Relaxed structures: InBi4Se7

One point defect at a time was put into InBi4Se7: Se vacancy (site 2 of 4); Bi vacancy (site 2 of 2). The perfect cell has 36 atoms. Its lattice was held, and the atoms relaxed.

A neutral Se vacancy (site 2 of 4) in InBi4Se7 (P-3m1), 36-atom cell, relaxed in r2SCAN+D3(BJ):
{"group": "P31m", "cell": {"a": 7.186, "c": 22.809}, "sites": [["Bi", "3c", 0, 0.2946, 0.8362], ["Bi", "3c", 0, 0.3325, 0.5889], ["Bi", "3c", 0, 0.6656, 0.4188], ["Bi", "3c", 0, 0.671, 0.1552], ["In", "1a", 0, 0, 0.9953], ["In", "2b", "1/3", "2/3", 0.9945], ["Se", "1a", 0, 0, 0.2238], ["Se", "1a", 0, 0, 0.5045], ["Se", "2b", "1/3", "2/3", 0.2212], ["Se", "2b", "1/3", "2/3", 0.5032], ["Se", "2b", "1/3", "2/3", 0.781], ["Se", "3c", 0, 0.3269, 0.0673], ["Se", "3c", 0, 0.3339, 0.3507], ["Se", "3c", 0, 0.67, 0.6569], ["Se", "3c", 0, 0.6774, 0.9286]]}

A neutral Se vacancy (site 2 of 4) in InBi4Se7 (P-3m1), 36-atom cell, relaxed in rVV10:
{"group": "P31m", "cell": {"a": 7.36, "c": 22.594}, "sites": [["Bi", "3c", 0, 0.3328, 0.8356], ["Bi", "3c", 0, 0.3349, 0.5849], ["Bi", "3c", 0, 0.6513, 0.1645], ["Bi", "3c", 0, 0.6674, 0.412], ["In", "1a", 0, 0, 0.999], ["In", "2b", "1/3", "2/3", 0.9976], ["Se", "1a", 0, 0, 0.4968], ["Se", "1a", 0, 0, 0.7661], ["Se", "2b", "1/3", "2/3", 0.2361], ["Se", "2b", "1/3", "2/3", 0.4987], ["Se", "2b", "1/3", "2/3", 0.7664], ["Se", "3c", 0, 0.3267, 0.3422], ["Se", "3c", 0, 0.3474, 0.0865], ["Se", "3c", 0, 0.6663, 0.6544], ["Se", "3c", 0, 0.6689, 0.9229]]}

A neutral Bi vacancy (site 2 of 2) in InBi4Se7 (P-3m1), 36-atom cell, relaxed in r2SCAN+D3(BJ):
{"group": "P31m", "cell": {"a": 7.186, "c": 22.809}, "sites": [["Bi", "1a", 0, 0, 0.8332], ["Bi", "2b", "1/3", "2/3", 0.5924], ["Bi", "2b", "1/3", "2/3", 0.8317], ["Bi", "3c", 0, 0.3343, 0.167], ["Bi", "3c", 0, 0.3351, 0.4172], ["In", "3c", 0, 0.6667, 0.9999], ["Se", "1a", 0, 0, 0.0672], ["Se", "1a", 0, 0, 0.3413], ["Se", "2b", "1/3", "2/3", 0.0676], ["Se", "2b", "1/3", "2/3", 0.3441], ["Se", "3c", 0, 0.3341, 0.933], ["Se", "3c", 0, 0.3501, 0.6568], ["Se", "3c", 0, 0.6616, 0.4936], ["Se", "3c", 0, 0.6654, 0.7651], ["Se", "3c", 0, 0.6685, 0.2342]]}

A neutral Bi vacancy (site 2 of 2) in InBi4Se7 (P-3m1), 36-atom cell, relaxed in rVV10:
{"group": "P31m", "cell": {"a": 7.36, "c": 22.594}, "sites": [["Bi", "1a", 0, 0, 0.1704], ["Bi", "2b", "1/3", "2/3", 0.1704], ["Bi", "2b", "1/3", "2/3", 0.4075], ["Bi", "3c", 0, 0.6638, 0.5819], ["Bi", "3c", 0, 0.6659, 0.8325], ["In", "3c", 0, 0.334, 0.0012], ["Se", "1a", 0, 0, 0.6582], ["Se", "1a", 0, 0, 0.9308], ["Se", "2b", "1/3", "2/3", 0.6562], ["Se", "2b", "1/3", "2/3", 0.93], ["Se", "3c", 0, 0.3318, 0.7635], ["Se", "3c", 0, 0.3369, 0.2395], ["Se", "3c", 0, 0.3376, 0.5026], ["Se", "3c", 0, 0.6568, 0.3413], ["Se", "3c", 0, 0.6665, 0.0704]]}
